Relaxed structures: Re3Mn3In2C2

Biaxial strain was applied to Re3Mn3In2C2 in the (110) plane. Positive strain is tensile. The atoms and the rest of the lattice relaxed, so that the only stress is the imposed one.

Re3Mn3In2C2 (P4mm), -0.5% biaxial strain in the (110) plane, spin-polarized, not the ground state, relaxed in PBEsol:
{"group": "Cmm2", "cell": {"a": 5.679, "b": 5.743, "c": 7.955}, "sites": [["C", "2b", 0, 0.5, 0.2588], ["C", "2b", 0, 0.5, 0.7399], ["In", "2a", 0, 0, 0.0106], ["In", "2a", 0, 0, 0.4909], ["Mn", "2b", 0, 0.5, 0.4939], ["Mn", "4c", 0.25, 0.25, 0.2513], ["Re", "2b", 0, 0.5, 0.0068], ["Re", "4c", 0.25, 0.25, 0.7483]]}

Re3Mn3In2C2 (P4mm), +0.5% biaxial strain in the (110) plane, spin-polarized, not the ground state, relaxed in PBEsol:
{"group": "Cmm2", "cell": {"a": 5.68, "b": 5.736, "c": 8.034}, "sites": [["C", "2b", 0, 0.5, 0.2605], ["C", "2b", 0, 0.5, 0.7426], ["In", "2a", 0, 0, 0.508], ["In", "2a", 0, 0, 0.9893], ["Mn", "2b", 0, 0.5, 0.5071], ["Mn", "4c", 0.25, 0.25, 0.7495], ["Re", "2b", 0, 0.5, 0.9936], ["Re", "4c", 0.25, 0.25, 0.25]]}

Re3Mn3In2C2 (P4mm), +1% biaxial strain in the (110) plane, spin-polarized, not the ground state, relaxed in PBEsol:
{"group": "Cmm2", "cell": {"a": 5.654, "b": 5.765, "c": 8.074}, "sites": [["C", "2b", 0, 0.5, 0.2606], ["C", "2b", 0, 0.5, 0.7433], ["In", "2a", 0, 0, 0.5073], ["In", "2a", 0, 0, 0.9895], ["Mn", "2b", 0, 0.5, 0.5077], ["Mn", "4c", 0.25, 0.25, 0.7497], ["Re", "2b", 0, 0.5, 0.9937], ["Re", "4c", 0.25, 0.25, 0.2493]]}

Re3Mn3In2C2 (P4mm), +1% biaxial strain in the (110) plane, other dimensions held, spin-polarized, not the ground state, relaxed in PBEsol:
{"group": "Cmm2", "cell": {"a": 5.708, "b": 5.765, "c": 8.074}, "sites": [["C", "2b", 0, 0.5, 0.2603], ["C", "2b", 0, 0.5, 0.7432], ["In", "2a", 0, 0, 0.5064], ["In", "2a", 0, 0, 0.9904], ["Mn", "2b", 0, 0.5, 0.5077], ["Mn", "4c", 0.25, 0.25, 0.7498], ["Re", "2b", 0, 0.5, 0.9936], ["Re", "4c", 0.25, 0.25, 0.2494]]}
